Relaxed structures: La5Ni2Sb

In La5Ni2Sb, one Sb atom in 4 was replaced by Si, Sn or Bi. All runs used one cell of 32 atoms, in which the atoms and the lattice relaxed.

La5Ni2Sb (Fmmm), relaxed in PBEsol:
{"group": "Fmmm", "cell": {"a": 11.271, "b": 11.293, "c": 13.455}, "sites": [["La", "8e", 0.25, 0.25, 0], ["La", "16m", 0, 0.1574, 0.137], ["La", "16n", 0.1577, 0, 0.363], ["Ni", "8g", 0.124, 0, 0], ["Ni", "8h", 0, 0.1237, 0.5], ["Sb", "8f", 0.25, 0.25, 0.25]]}

La5Ni2Sb (Fmmm), relaxed in r2SCAN:
{"group": "Fmmm", "cell": {"a": 11.522, "b": 11.524, "c": 13.652}, "sites": [["La", "8e", 0.25, 0.25, 0], ["La", "16m", 0, 0.1555, 0.1359], ["La", "16n", 0.1558, 0, 0.3643], ["Ni", "8g", 0.1296, 0, 0], ["Ni", "8h", 0, 0.1297, 0.5], ["Sb", "8f", 0.25, 0.25, 0.25]]}

Si substituting for Sb in La5Ni2Sb (Fmmm), 1 in 4, relaxed in PBEsol:
{"group": "C222", "cell": {"a": 11.203, "b": 13.416, "c": 11.21}, "sites": [["La", "4g", 0, 0.2267, 0], ["La", "4h", 0, 0.2497, 0.5], ["La", "8l", 0.0897, 0.3848, 0.247], ["La", "8l", 0.0908, 0.109, 0.2447], ["La", "8l", 0.2482, 0.1119, 0.9116], ["La", "8l", 0.2499, 0.1126, 0.5927], ["Ni", "4k", 0.25, 0.25, 0.1313], ["Ni", "4k", 0.25, 0.25, 0.3761], ["Ni", "8l", 0.1273, 0.2494, 0.7496], ["Sb", "2b", 0, 0.5, 0], ["Sb", "2c", 0, 0.5, 0.5], ["Sb", "2d", 0, 0, 0.5], ["Si", "2a", 0, 0, 0]]}

Si substituting for Sb in La5Ni2Sb (Fmmm), 1 in 4, relaxed in r2SCAN:
{"group": "C222", "cell": {"a": 11.457, "b": 13.604, "c": 11.443}, "sites": [["La", "4g", 0, 0.2262, 0], ["La", "4h", 0, 0.2496, 0.5], ["La", "8l", 0.0918, 0.3836, 0.2465], ["La", "8l", 0.0919, 0.1102, 0.2449], ["La", "8l", 0.2491, 0.1133, 0.9094], ["La", "8l", 0.2498, 0.3862, 0.5935], ["Ni", "4k", 0.25, 0.25, 0.128], ["Ni", "4k", 0.25, 0.25, 0.3782], ["Ni", "8l", 0.1243, 0.2488, 0.7487], ["Sb", "2b", 0, 0.5, 0], ["Sb", "2c", 0, 0.5, 0.5], ["Sb", "2d", 0, 0, 0.5], ["Si", "2a", 0, 0, 0]]}

Sn substituting for Sb in La5Ni2Sb (Fmmm), 1 in 4, relaxed in PBEsol:
{"group": "C222", "cell": {"a": 11.26, "b": 13.495, "c": 11.283}, "sites": [["La", "4g", 0, 0.2455, 0], ["La", "4h", 0, 0.2478, 0.5], ["La", "8l", 0.0913, 0.3877, 0.2497], ["La", "8l", 0.0925, 0.1138, 0.2498], ["La", "8l", 0.2492, 0.3868, 0.9072], ["La", "8l", 0.2494, 0.387, 0.5916], ["Ni", "4k", 0.25, 0.25, 0.1267], ["Ni", "4k", 0.25, 0.25, 0.373], ["Ni", "8l", 0.1265, 0.2506, 0.7484], ["Sb", "2b", 0, 0.5, 0], ["Sb", "2c", 0, 0.5, 0.5], ["Sb", "2d", 0, 0, 0.5], ["Sn", "2a", 0, 0, 0]]}

Sn substituting for Sb in La5Ni2Sb (Fmmm), 1 in 4, relaxed in r2SCAN:
{"group": "C222", "cell": {"a": 11.514, "b": 13.682, "c": 11.516}, "sites": [["La", "4g", 0, 0.2444, 0], ["La", "4h", 0, 0.2489, 0.5], ["La", "8l", 0.0926, 0.3865, 0.2494], ["La", "8l", 0.0944, 0.1151, 0.2494], ["La", "8l", 0.2494, 0.3857, 0.9051], ["La", "8l", 0.2495, 0.3859, 0.5926], ["Ni", "4k", 0.25, 0.25, 0.1228], ["Ni", "4k", 0.25, 0.25, 0.3772], ["Ni", "8l", 0.1228, 0.2507, 0.7471], ["Sb", "2b", 0, 0.5, 0], ["Sb", "2c", 0, 0.5, 0.5], ["Sb", "2d", 0, 0, 0.5], ["Sn", "2a", 0, 0, 0]]}

Bi substituting for Sb in La5Ni2Sb (Fmmm), 1 in 4, relaxed in PBEsol:
{"group": "C222", "cell": {"a": 11.266, "b": 13.543, "c": 11.294}, "sites": [["Bi", "2a", 0, 0, 0], ["La", "4g", 0, 0.2581, 0], ["La", "4h", 0, 0.2486, 0.5], ["La", "8l", 0.0924, 0.3874, 0.2503], ["La", "8l", 0.0931, 0.1146, 0.2509], ["La", "8l", 0.2488, 0.3855, 0.9042], ["La", "8l", 0.2496, 0.3871, 0.5906], ["Ni", "4k", 0.25, 0.25, 0.1242], ["Ni", "4k", 0.25, 0.25, 0.3732], ["Ni", "8l", 0.1251, 0.2498, 0.7464], ["Sb", "2b", 0, 0.5, 0], ["Sb", "2c", 0, 0.5, 0.5], ["Sb", "2d", 0, 0, 0.5]]}

Bi substituting for Sb in La5Ni2Sb (Fmmm), 1 in 4, relaxed in r2SCAN:
{"group": "C222", "cell": {"a": 11.531, "b": 13.704, "c": 11.534}, "sites": [["Bi", "2a", 0, 0, 0], ["La", "4g", 0, 0.2543, 0], ["La", "4h", 0, 0.2498, 0.5], ["La", "8l", 0.094, 0.3863, 0.2503], ["La", "8l", 0.0952, 0.1158, 0.2512], ["La", "8l", 0.249, 0.3848, 0.9034], ["La", "8l", 0.2499, 0.3859, 0.5935], ["Ni", "4k", 0.25, 0.25, 0.1194], ["Ni", "4k", 0.25, 0.25, 0.3795], ["Ni", "8l", 0.12, 0.2504, 0.7481], ["Sb", "2b", 0, 0.5, 0], ["Sb", "2c", 0, 0.5, 0.5], ["Sb", "2d", 0, 0, 0.5]]}
